Relaxed structures: MoSi2

One point defect at a time was put into MoSi2: Si vacancy; Mo vacancy; O interstitial. The perfect cell has 27 atoms. Its lattice was held, and the atoms relaxed.

A neutral O interstitial in MoSi2 (I4/mmm), 27-atom cell, relaxed in PBEsol (VASP):
{"group": "Imm2", "cell": {"a": 7.825, "b": 9.576, "c": 9.576}, "sites": [["Mo", "2b", 0, 0.5, 0.3242], ["Mo", "2b", 0, 0.5, 0.6615], ["Mo", "2b", 0, 0.5, 0.9945], ["Mo", "4d", 0, 0.167, 0.3284], ["Mo", "4d", 0, 0.1707, 0.9999], ["Mo", "4d", 0, 0.1876, 0.6545], ["O", "2a", 0, 0, 0.7448], ["Si", "4c", 0.1655, 0, 0.1643], ["Si", "4c", 0.1656, 0, 0.4931], ["Si", "4c", 0.1763, 0, 0.8559], ["Si", "8e", 0.1655, 0.3306, 0.4953], ["Si", "8e", 0.1665, 0.335, 0.8298], ["Si", "8e", 0.1682, 0.3338, 0.1621]]}
